Crystal record: Li2CdSiTe2Se2 (C2)

Li2CdSiTe2Se2 was built from Cu2CdSiSe4 (I-42m) by replacing Cu by Li, then replacing 50% of the Se by Te in an ordered pattern.

Method
Structure relaxed by HSE06 in our DFT code. Relaxed separately: r2SCAN (our DFT code) and the machine-learned potential PET-OMAD-S.

Computing times, on virtual CPUs of a shared AMD EPYC server
Method | k-points | One run
HSE06 (our DFT code) | 4×4×4 | 1.8 min on 2 CPUs
r2SCAN (our DFT code) | 6×6×6 | 2.5 min on 1 CPU
SCAN (GPAW) | 6×6×6 | not given
rMS-RPBEl (VASP) | 6×6×6 | not given
r2SCAN0 (our DFT code) | 3×3×3 | 2.4 min on 1 CPU
PET-OMAD-S | n/a | under 1 s on 1 CPU
One run is the wall time to compute the 8-atom cell from scratch, at fixed geometry with those k-points, plus any analysis of its bands, orbitals and charges, which differs between methods. Semilocal runs correct the energies, forces and stresses of HSE06 (our DFT code) and r2SCAN0 (our DFT code) for a coarse k-mesh, and a single run's time leaves them out.

Spin-orbit coupling is left out of the properties listed below, though the crystal holds Te.

Structure
The crystal is monoclinic (C2). Its primitive cell in POSCAR format:
Li2CdSiTe2Se2
1.0
-2.997 3.064 6.0871
2.997 -2.8917 6.0008
2.997 2.8917 -6.0008
Si Li Te Se Cd
1 2 2 2 1
Direct
0.5 0.4804 0.9804
0.2904 0.7617 0.5538
0.7096 0.2633 0.4712
0.1531 0.5894 0.0038
0.8469 0.8507 0.4363
0.3876 0.39 0.5462
0.6124 0.1586 0.0023
0 0.0059 0.0059

Stability
At 0 K, PBEsol in our DFT code finds no imaginary vibration at the zone centre. Its HSE06 energy of mixing from Li2CdSiSe4 and Li2CdSiTe4 in the I-42m structure is +6 meV/atom.

Properties
Property | HSE06 | r2SCAN | PET-OMAD-S
Band gap (eV) | 2.38 | 1.91 | n/a
Formation energy (eV/atom) | −0.787 | −0.793 | −0.638
Volume per atom (Å³) | 26.97 | 27.02 | 26.27
Bulk modulus (GPa) | 33 | 34 | 29
Harmonic-mean electron mass (m_e) | n/a | 0.196 | n/a
Harmonic-mean hole mass (m_e) | n/a | 1.18 | n/a

In HSE06 the gap is indirect. r2SCAN0 typically makes a semiconductor's gap 0.7 eV too wide. The hybrid r2SCAN0 in our DFT code disagrees on the band gap, giving 3.33 eV.